Relaxed structures: Bi4Se3

One point defect at a time was put into strained Bi4Se3: Se vacancy (6-fold site); Se vacancy (3-fold site); Bi vacancy (next to 3 Bi and 3 Se). The perfect cell has 28 atoms. Its lattice was held, and the atoms relaxed.

Bi4Se3 (R-3m), under +0.8% of biaxial strain in the (0001) plane, relaxed in PBE+D3(BJ) (GPAW):
{"group": "R-3m", "cell": {"a": 4.31, "c": 39.032}, "sites": [["Bi", "6c", 0, 0, 0.1446], ["Bi", "6c", 0, 0, 0.2868], ["Se", "3a", 0, 0, 0], ["Se", "6c", 0, 0, 0.4181]]}

A neutral Se vacancy (6-fold site) in Bi4Se3 (R-3m), under +0.8% of biaxial strain in the (0001) plane, 28-atom cell, relaxed in PBE+D3(BJ) (GPAW):
{"group": "R-3m", "cell": {"a": 8.621, "c": 39.032}, "sites": [["Bi", "6c", 0, 0, 0.1461], ["Bi", "6c", 0, 0, 0.2867], ["Bi", "18h", 0.0034, 0.5017, 0.1439], ["Bi", "18h", 0.0101, 0.5051, 0.7112], ["Se", "6c", 0, 0, 0.4145], ["Se", "9e", 0, 0.5, 0], ["Se", "18h", 0.0034, 0.5017, 0.5823]]}

A neutral Se vacancy (3-fold site) in Bi4Se3 (R-3m), under +0.8% of biaxial strain in the (0001) plane, 28-atom cell, relaxed in PBE+D3(BJ) (GPAW):
{"group": "R3m", "cell": {"a": 8.621, "c": 39.032}, "sites": [["Bi", "3a", 0, 0, 0.1442], ["Bi", "3a", 0, 0, 0.2863], ["Bi", "3a", 0, 0, 0.7142], ["Bi", "3a", 0, 0, 0.8514], ["Bi", "9b", 0, 0.5, 0.8552], ["Bi", "9b", 0.0088, 0.5044, 0.1429], ["Bi", "9b", 0.1689, 0.3378, 0.6211], ["Bi", "9b", 0.1777, 0.3554, 0.0481], ["Se", "3a", 0, 0, 0.003], ["Se", "3a", 0, 0, 0.5833], ["Se", "9b", 0.0036, 0.5018, 0.5819], ["Se", "9b", 0.0054, 0.5027, 0.0001], ["Se", "9b", 0.1679, 0.3357, 0.7504]]}

A neutral Bi vacancy (next to 3 Bi and 3 Se) in Bi4Se3 (R-3m), under +0.8% of biaxial strain in the (0001) plane, 28-atom cell, relaxed in PBE+D3(BJ) (GPAW):
{"group": "R3m", "cell": {"a": 8.621, "c": 39.032}, "sites": [["Bi", "3a", 0, 0, 0.2146], ["Bi", "3a", 0, 0, 0.3557], ["Bi", "3a", 0, 0, 0.7883], ["Bi", "9b", 0.0029, 0.5015, 0.2137], ["Bi", "9b", 0.0033, 0.5016, 0.6461], ["Bi", "9b", 0.0048, 0.5024, 0.7861], ["Bi", "9b", 0.0375, 0.5188, 0.3536], ["Se", "3a", 0, 0, 0.0775], ["Se", "3a", 0, 0, 0.4992], ["Se", "3a", 0, 0, 0.9181], ["Se", "9b", 0.1673, 0.3345, 0.2525], ["Se", "9b", 0.1682, 0.3364, 0.4154], ["Se", "9b", 0.1687, 0.3373, 0.8333]]}
